Relaxed structures: MnFe2CoNi2

Films of MnFe2CoNi2 with (110) faces were cut to different thicknesses. Each has the bulk's composition, and bare surfaces. The in-plane lattice was held at the bulk's, and all atoms relaxed.

The (110) surface of MnFe2CoNi2 (P4mm), 3.5 Å film, spin-polarized, relaxed in PBEsol:
12
Lattice="10.5299 0 0 0 3.4576 0 0 0 14.7288" pbc="T T F"
Mn 3.525 1.729 6.323
Fe 10.511 1.729 6.418
Fe 7.061 1.729 6.498
Co 1.664 0 6.567
Ni 5.283 0 6.563
Ni 8.811 0 6.552
Fe 7.061 0 8.23
Co 1.664 1.729 8.161
Ni 5.283 1.729 8.166
Ni 8.811 1.729 8.177
Fe 10.511 0 8.311
Mn 3.525 0 8.406

The (110) surface of MnFe2CoNi2 (P4mm), 5.2 Å film, spin-polarized, relaxed in PBEsol:
18
Lattice="10.5299 0 0 0 3.4576 0 0 0 16.4576" pbc="T T F"
Mn 3.515 1.729 6.184
Co 1.692 0 6.421
Ni 5.279 0 6.508
Ni 8.789 0 6.516
Fe 0.064 1.729 6.489
Fe 7.02 1.729 6.505
Fe 0.018 0 8.229
Mn 3.456 0 8.229
Fe 7.012 0 8.229
Co 1.802 1.729 8.229
Ni 5.182 1.729 8.229
Ni 8.786 1.729 8.229
Ni 8.789 0 9.941
Co 1.692 0 10.037
Ni 5.279 0 9.95
Fe 0.064 1.729 9.968
Fe 7.02 1.729 9.952
Mn 3.515 1.729 10.274

The (110) surface of MnFe2CoNi2 (P4mm), 6.9 Å film, spin-polarized, relaxed in PBEsol:
24
Lattice="10.5299 0 0 0 3.4576 0 0 0 18.1863" pbc="T T F"
Mn 3.52 1.729 6.1
Co 1.688 0 6.364
Ni 5.279 0 6.483
Ni 8.797 0 6.54
Fe 0.061 1.729 6.471
Fe 7.038 1.729 6.495
Mn 3.446 0 8.102
Fe 0.054 0 8.236
Fe 6.989 0 8.225
Co 1.807 1.729 8.175
Ni 5.178 1.729 8.202
Ni 8.791 1.729 8.226
Co 1.807 0 10.011
Ni 5.178 0 9.985
Ni 8.791 0 9.96
Fe 0.054 1.729 9.951
Fe 6.989 1.729 9.961
Mn 3.446 1.729 10.084
Ni 8.797 1.729 11.647
Fe 0.061 0 11.715
Fe 7.038 0 11.691
Ni 5.279 1.729 11.703
Co 1.688 1.729 11.822
Mn 3.52 0 12.086
